Relaxed structures: PtZnGa8

The outermost plane of Ga on both faces of a (010) film of PtZnGa8 was replaced by Al, Si or Ge. The film has 20 atoms in its cell. They relaxed, at the in-plane lattice that an earlier step gave it.

A (010) film of PtZnGa8, about 12 Å thick (on the ordered crystal's own axes), relaxed in PBE (GPAW):
20
Lattice="5.6772 0 0 0 5.7105 0 0 0 22.011" pbc="T T F"
Ga 3.77 1.802 6.642
Ga 1.907 3.908 6.642
Ga 1.045 0.936 6.675
Ga 4.632 4.774 6.675
Pt 0 2.855 8.03
Zn 2.839 0 8.403
Ga 4.755 1.051 9.722
Ga 0.922 4.659 9.722
Ga 1.795 1.939 9.751
Ga 3.882 3.771 9.751
Ga 1.795 0.916 12.26
Ga 4.755 1.804 12.289
Ga 0.922 3.907 12.289
Ga 3.882 4.794 12.26
Zn 2.839 2.855 13.608
Pt 0 0 13.981
Ga 1.045 1.919 15.336
Ga 4.632 3.792 15.336
Ga 3.77 1.053 15.369
Ga 1.907 4.658 15.369

A (010) film of PtZnGa8, about 12 Å thick (on the ordered crystal's own axes), with Al for the outermost Ga, relaxed in PBE (GPAW):
20
Lattice="5.6772 0 0 0 5.7105 0 0 0 21.7274" pbc="T T F"
Al 1.074 0.985 6.598
Al 3.808 1.787 6.583
Al 1.869 3.923 6.583
Al 4.604 4.726 6.598
Pt 0 2.855 7.87
Zn 2.839 0 8.237
Ga 4.742 1.052 9.582
Ga 1.8 1.924 9.604
Ga 3.877 3.786 9.604
Ga 0.935 4.659 9.582
Ga 1.8 0.931 12.123
Ga 4.742 1.803 12.145
Ga 0.935 3.907 12.145
Ga 3.877 4.78 12.123
Zn 2.839 2.855 13.49
Pt 0 0 13.858
Al 3.808 1.068 15.144
Al 1.074 1.87 15.13
Al 4.604 3.84 15.13
Al 1.869 4.642 15.144

A (010) film of PtZnGa8, about 12 Å thick (on the ordered crystal's own axes), with Si for the outermost Ga, relaxed in PBE (GPAW):
20
Lattice="5.6772 0 0 0 5.7105 0 0 0 21.7274" pbc="T T F"
Si 0.851 0.803 6.98
Si 3.625 1.996 6.964
Si 2.052 3.714 6.964
Si 4.826 4.908 6.98
Pt 0 2.855 7.932
Zn 2.839 0 8.125
Ga 4.773 0.992 9.573
Ga 1.863 1.948 9.594
Ga 3.815 3.762 9.594
Ga 0.904 4.718 9.573
Ga 1.863 0.907 12.133
Ga 3.815 4.803 12.133
Ga 4.773 1.863 12.154
Ga 0.904 3.848 12.154
Zn 2.839 2.855 13.602
Pt 0 0 13.795
Si 0.851 2.052 14.747
Si 4.826 3.658 14.747
Si 3.625 0.859 14.763
Si 2.052 4.851 14.763

A (010) film of PtZnGa8, about 12 Å thick (on the ordered crystal's own axes), with Ge for the outermost Ga, relaxed in PBE (GPAW):
20
Lattice="5.6772 0 0 0 5.7105 0 0 0 21.7274" pbc="T T F"
Ge 4.335 1.393 6.269
Ge 1.448 1.517 6.256
Ge 4.229 4.194 6.256
Ge 1.342 4.317 6.269
Zn 2.839 0 7.975
Pt 0 2.855 8.068
Ga 4.625 1.057 9.583
Ga 1.8 1.828 9.596
Ga 3.877 3.883 9.596
Ga 1.052 4.653 9.583
Ga 1.8 1.028 12.132
Ga 4.625 1.798 12.144
Ga 1.052 3.913 12.144
Ga 3.877 4.683 12.132
Pt 0 0 13.659
Zn 2.839 2.855 13.752
Ge 1.448 1.339 15.471
Ge 4.335 1.462 15.459
Ge 1.342 4.249 15.459
Ge 4.229 4.372 15.471
